Relaxed structures: GaAl4P5

A uniaxial stress strained GaAl4P5 along [010]. Positive strain is tensile. Indices refer to the conventional cell of the ordered crystal (Imm2). On the cubic axes of the simpler crystal in which Al and Ga aren't told apart, [010] is of the type <110>. The atoms and the rest of the lattice relaxed, so that the only stress is the imposed one.

GaAl4P5 (Imm2), -1% uniaxial strain along [010], relaxed in r2SCAN:
{"group": "Imm2", "cell": {"a": 3.872, "b": 19.165, "c": 5.497}, "sites": [["Al", "4d", 0, 0.1999, 0.9991], ["Al", "4d", 0, 0.4002, 0.9993], ["Ga", "2a", 0, 0, 0.9993], ["P", "2b", 0, 0.5, 0.2511], ["P", "4d", 0, 0.0999, 0.2508], ["P", "4d", 0, 0.3, 0.2505]]}

GaAl4P5 (Imm2), -1% uniaxial strain along [010], relaxed in PBE:
{"group": "Imm2", "cell": {"a": 3.897, "b": 19.279, "c": 5.531}, "sites": [["Al", "4d", 0, 0.2, 0.9992], ["Al", "4d", 0, 0.4, 0.9992], ["Ga", "2a", 0, 0, 0.9991], ["P", "2b", 0, 0.5, 0.2496], ["P", "4d", 0, 0.1002, 0.2513], ["P", "4d", 0, 0.3, 0.2509]]}

GaAl4P5 (Imm2), -0.5% uniaxial strain along [010], relaxed in r2SCAN:
{"group": "Imm2", "cell": {"a": 3.872, "b": 19.261, "c": 5.485}, "sites": [["Al", "4d", 0, 0.1998, 0.9995], ["Al", "4d", 0, 0.4002, 0.9997], ["Ga", "2a", 0, 0, 0.9997], ["P", "2b", 0, 0.5, 0.2507], ["P", "4d", 0, 0.0999, 0.2505], ["P", "4d", 0, 0.3, 0.2501]]}

GaAl4P5 (Imm2), -0.5% uniaxial strain along [010], relaxed in PBE:
{"group": "Imm2", "cell": {"a": 3.896, "b": 19.376, "c": 5.519}, "sites": [["Al", "4d", 0, 0.2, 0.9996], ["Al", "4d", 0, 0.4, 0.9996], ["Ga", "2a", 0, 0, 0.9995], ["P", "2b", 0, 0.5, 0.2492], ["P", "4d", 0, 0.1002, 0.2509], ["P", "4d", 0, 0.3, 0.2505]]}

GaAl4P5 (Imm2), +0.5% uniaxial strain along [010], relaxed in r2SCAN:
{"group": "Imm2", "cell": {"a": 3.871, "b": 19.455, "c": 5.459}, "sites": [["Al", "4d", 0, 0.1998, 0.0002], ["Al", "4d", 0, 0.4002, 0.0004], ["Ga", "2a", 0, 0, 0.0004], ["P", "2b", 0, 0.5, 0.2499], ["P", "4d", 0, 0.0998, 0.2499], ["P", "4d", 0, 0.3, 0.2493]]}

GaAl4P5 (Imm2), +0.5% uniaxial strain along [010], relaxed in PBE:
{"group": "Imm2", "cell": {"a": 3.895, "b": 19.571, "c": 5.493}, "sites": [["Al", "4d", 0, 0.2, 0.0004], ["Al", "4d", 0, 0.4, 0.0003], ["Ga", "2a", 0, 0, 0.0001], ["P", "2b", 0, 0.5, 0.2483], ["P", "4d", 0, 0.1002, 0.2503], ["P", "4d", 0, 0.3, 0.2498]]}

GaAl4P5 (Imm2), +1% uniaxial strain along [010], relaxed in r2SCAN:
{"group": "Imm2", "cell": {"a": 3.871, "b": 19.552, "c": 5.446}, "sites": [["Al", "4d", 0, 0.1998, 0.0006], ["Al", "4d", 0, 0.4002, 0.0008], ["Ga", "2a", 0, 0, 0.0007], ["P", "2b", 0, 0.5, 0.2495], ["P", "4d", 0, 0.0998, 0.2496], ["P", "4d", 0, 0.3, 0.249]]}

GaAl4P5 (Imm2), +1% uniaxial strain along [010], relaxed in PBE:
{"group": "Imm2", "cell": {"a": 3.895, "b": 19.668, "c": 5.48}, "sites": [["Al", "4d", 0, 0.2, 0.0007], ["Al", "4d", 0, 0.4, 0.0007], ["Ga", "2a", 0, 0, 0.0005], ["P", "2b", 0, 0.5, 0.2479], ["P", "4d", 0, 0.1001, 0.25], ["P", "4d", 0, 0.3, 0.2494]]}

GaAl4P5 (Imm2), +1% uniaxial strain along [010], other dimensions held, relaxed in r2SCAN:
{"group": "Imm2", "cell": {"a": 3.871, "b": 19.552, "c": 5.472}, "sites": [["Al", "4d", 0, 0.1998, 0.0006], ["Al", "4d", 0, 0.4002, 0.0008], ["Ga", "2a", 0, 0, 0.0007], ["P", "2b", 0, 0.5, 0.2496], ["P", "4d", 0, 0.0998, 0.2496], ["P", "4d", 0, 0.3, 0.249]]}

GaAl4P5 (Imm2), +1% uniaxial strain along [010], other dimensions held, relaxed in PBE:
{"group": "Imm2", "cell": {"a": 3.896, "b": 19.668, "c": 5.507}, "sites": [["Al", "4d", 0, 0.2, 0.0007], ["Al", "4d", 0, 0.4, 0.0007], ["Ga", "2a", 0, 0, 0.0005], ["P", "2b", 0, 0.5, 0.248], ["P", "4d", 0, 0.1002, 0.25], ["P", "4d", 0, 0.3, 0.2494]]}
